Relaxed structures: MoPt

Shear strain was applied to MoPt between [010] and [001]. The strain is the decrease of the right angle between them, in hundredths of a radian. Only the atoms relaxed in the strained cells.

MoPt (Pmma), relaxed in vdW-DF3-opt2 (Quantum ESPRESSO):
{"group": "Pmma", "cell": {"a": 4.48, "b": 2.736, "c": 4.943}, "sites": [["Mo", "2e", 0.25, 0, 0.8368], ["Pt", "2f", 0.25, 0.5, 0.3359]]}

MoPt (Pmma), relaxed in r2SCAN+SOC (our DFT code):
{"group": "Pmma", "cell": {"a": 4.473, "b": 2.728, "c": 4.951}, "sites": [["Mo", "2e", 0.25, 0, 0.8377], ["Pt", "2f", 0.25, 0.5, 0.3369]]}

MoPt (Pmma), relaxed in HISS (our DFT code):
{"group": "Pmma", "cell": {"a": 4.429, "b": 2.7, "c": 4.937}, "sites": [["Mo", "2e", 0.25, 0, 0.8393], ["Pt", "2f", 0.25, 0.5, 0.3382]]}

MoPt (Pmma), +1.2% shear strain between [010] and [001], relaxed in r2SCAN (our DFT code):
{"group": "P2_1/m", "cell": {"a": 2.729, "b": 4.476, "c": 4.954, "beta": 90.69}, "sites": [["Mo", "2e", 0.0023, 0.25, 0.838], ["Pt", "2e", 0.4987, 0.75, 0.663]]}

MoPt (Pmma), +1.2% shear strain between [010] and [001], relaxed in PBEsol (our DFT code):
{"group": "P2_1/m", "cell": {"a": 2.718, "b": 4.454, "c": 4.915, "beta": 90.69}, "sites": [["Mo", "2e", 0.0022, 0.25, 0.8365], ["Pt", "2e", 0.4987, 0.75, 0.664]]}

MoPt (Pmma), +1.2% shear strain between [010] and [001], relaxed in vdW-DF3-opt2 (Quantum ESPRESSO):
{"group": "P2_1/m", "cell": {"a": 2.736, "b": 4.481, "c": 4.944, "beta": 90.69}, "sites": [["Mo", "2e", 0.0021, 0.25, 0.8368], ["Pt", "2e", 0.4986, 0.75, 0.6641]]}

MoPt (Pmma), +1.2% shear strain between [010] and [001], relaxed in r2SCAN+SOC (our DFT code):
{"group": "P2_1/m", "cell": {"a": 2.728, "b": 4.473, "c": 4.951, "beta": 90.69}, "sites": [["Mo", "2e", 0.0023, 0.25, 0.8377], ["Pt", "2e", 0.4988, 0.75, 0.6631]]}

MoPt (Pmma), +1.2% shear strain between [010] and [001], relaxed in HSE06 (our DFT code):
{"group": "P2_1/m", "cell": {"a": 2.712, "b": 4.444, "c": 4.944, "beta": 90.69}, "sites": [["Mo", "2e", 0.0022, 0.25, 0.8388], ["Pt", "2e", 0.499, 0.75, 0.6619]]}

MoPt (Pmma), +1.2% shear strain between [010] and [001], relaxed in HISS (our DFT code):
{"group": "P2_1/m", "cell": {"a": 2.7, "b": 4.429, "c": 4.937, "beta": 90.69}, "sites": [["Mo", "2e", 0.0022, 0.25, 0.8393], ["Pt", "2e", 0.4989, 0.75, 0.6618]]}

MoPt (Pmma), +1.2% shear strain between [010] and [001], relaxed in LDA (SIESTA):
{"group": "P2_1/m", "cell": {"a": 2.704, "b": 4.432, "c": 4.887, "beta": 90.69}, "sites": [["Mo", "2e", 0.0024, 0.25, 0.8361], ["Pt", "2e", 0.4985, 0.75, 0.6638]]}

MoPt (Pmma), +2.4% shear strain between [010] and [001], relaxed in r2SCAN (our DFT code):
{"group": "P2_1/m", "cell": {"a": 2.729, "b": 4.476, "c": 4.955, "beta": 91.38}, "sites": [["Mo", "2e", 0.0046, 0.25, 0.838], ["Pt", "2e", 0.4974, 0.75, 0.6629]]}

MoPt (Pmma), +2.4% shear strain between [010] and [001], relaxed in PBEsol (our DFT code):
{"group": "P2_1/m", "cell": {"a": 2.718, "b": 4.454, "c": 4.915, "beta": 91.38}, "sites": [["Mo", "2e", 0.0045, 0.25, 0.8365], ["Pt", "2e", 0.4973, 0.75, 0.6639]]}

MoPt (Pmma), +2.4% shear strain between [010] and [001], relaxed in vdW-DF3-opt2 (Quantum ESPRESSO):
{"group": "P2_1/m", "cell": {"a": 2.736, "b": 4.481, "c": 4.944, "beta": 91.38}, "sites": [["Mo", "2e", 0.0043, 0.25, 0.8368], ["Pt", "2e", 0.4971, 0.75, 0.664]]}

MoPt (Pmma), +2.4% shear strain between [010] and [001], relaxed in r2SCAN+SOC (our DFT code):
{"group": "P2_1/m", "cell": {"a": 2.728, "b": 4.473, "c": 4.951, "beta": 91.38}, "sites": [["Mo", "2e", 0.0047, 0.25, 0.8377], ["Pt", "2e", 0.4975, 0.75, 0.663]]}

MoPt (Pmma), +2.4% shear strain between [010] and [001], relaxed in HSE06 (our DFT code):
{"group": "P2_1/m", "cell": {"a": 2.713, "b": 4.444, "c": 4.944, "beta": 91.38}, "sites": [["Mo", "2e", 0.0045, 0.25, 0.8388], ["Pt", "2e", 0.498, 0.75, 0.6618]]}

MoPt (Pmma), +2.4% shear strain between [010] and [001], relaxed in HISS (our DFT code):
{"group": "P2_1/m", "cell": {"a": 2.701, "b": 4.429, "c": 4.937, "beta": 91.38}, "sites": [["Mo", "2e", 0.0043, 0.25, 0.8393], ["Pt", "2e", 0.4979, 0.75, 0.6617]]}

MoPt (Pmma), +2.4% shear strain between [010] and [001], relaxed in LDA (SIESTA):
{"group": "P2_1/m", "cell": {"a": 2.704, "b": 4.432, "c": 4.888, "beta": 91.38}, "sites": [["Mo", "2e", 0.0048, 0.25, 0.8361], ["Pt", "2e", 0.497, 0.75, 0.6637]]}

MoPt (Pmma), +3.6% shear strain between [010] and [001], relaxed in r2SCAN (our DFT code):
{"group": "P2_1/m", "cell": {"a": 2.729, "b": 4.476, "c": 4.955, "beta": 92.06}, "sites": [["Mo", "2e", 0.0071, 0.25, 0.838], ["Pt", "2e", 0.496, 0.75, 0.6627]]}

MoPt (Pmma), +3.6% shear strain between [010] and [001], relaxed in PBEsol (our DFT code):
{"group": "P2_1/m", "cell": {"a": 2.719, "b": 4.454, "c": 4.916, "beta": 92.06}, "sites": [["Mo", "2e", 0.0069, 0.25, 0.8365], ["Pt", "2e", 0.496, 0.75, 0.6638]]}

MoPt (Pmma), +3.6% shear strain between [010] and [001], relaxed in vdW-DF3-opt2 (Quantum ESPRESSO):
{"group": "P2_1/m", "cell": {"a": 2.736, "b": 4.481, "c": 4.944, "beta": 92.06}, "sites": [["Mo", "2e", 0.0066, 0.25, 0.8368], ["Pt", "2e", 0.4956, 0.75, 0.6639]]}

MoPt (Pmma), +3.6% shear strain between [010] and [001], relaxed in r2SCAN+SOC (our DFT code):
{"group": "P2_1/m", "cell": {"a": 2.729, "b": 4.473, "c": 4.952, "beta": 92.06}, "sites": [["Mo", "2e", 0.0072, 0.25, 0.8377], ["Pt", "2e", 0.4963, 0.75, 0.6628]]}

MoPt (Pmma), +3.6% shear strain between [010] and [001], relaxed in HSE06 (our DFT code):
{"group": "P2_1/m", "cell": {"a": 2.713, "b": 4.444, "c": 4.945, "beta": 92.06}, "sites": [["Mo", "2e", 0.0068, 0.25, 0.8388], ["Pt", "2e", 0.497, 0.75, 0.6616]]}

MoPt (Pmma), +3.6% shear strain between [010] and [001], relaxed in HISS (our DFT code):
{"group": "P2_1/m", "cell": {"a": 2.701, "b": 4.429, "c": 4.937, "beta": 92.06}, "sites": [["Mo", "2e", 0.0066, 0.25, 0.8392], ["Pt", "2e", 0.4968, 0.75, 0.6615]]}

MoPt (Pmma), +3.6% shear strain between [010] and [001], relaxed in LDA (SIESTA):
{"group": "P2_1/m", "cell": {"a": 2.705, "b": 4.432, "c": 4.888, "beta": 92.06}, "sites": [["Mo", "2e", 0.0074, 0.25, 0.8361], ["Pt", "2e", 0.4956, 0.75, 0.6635]]}
